Relaxed structures: MoO3

In MoO3, every O atom was replaced by S or Se. Each began in the structure of MoO3, and the atoms and the lattice relaxed within its symmetry.

MoO3 (Pnna), relaxed in vdW-DF-C09 (SIESTA):
{"group": "Pnna", "cell": {"a": 5.557, "b": 7.081, "c": 5.238}, "sites": [["Mo", "4d", 0.1753, 0.75, 0.25], ["O", "4c", 0.25, 0, 0.3574], ["O", "8e", 0.0228, 0.1924, 0.9997]]}

MoS3 (Imma), relaxed in vdW-DF-C09 (SIESTA):
{"group": "Imma", "cell": {"a": 6.83, "b": 8.051, "c": 5.393}, "sites": [["Mo", "4b", 0, 0, 0.5], ["S", "4e", 0, 0.25, 0.7262], ["S", "8g", 0.25, 0.1145, 0.25]]}

MoSe3 (Imma), relaxed in vdW-DF-C09 (SIESTA):
{"group": "Imma", "cell": {"a": 7.121, "b": 8.712, "c": 5.792}, "sites": [["Mo", "4b", 0, 0, 0.5], ["Se", "4e", 0, 0.25, 0.2784], ["Se", "8g", 0.25, 0.1038, 0.75]]}
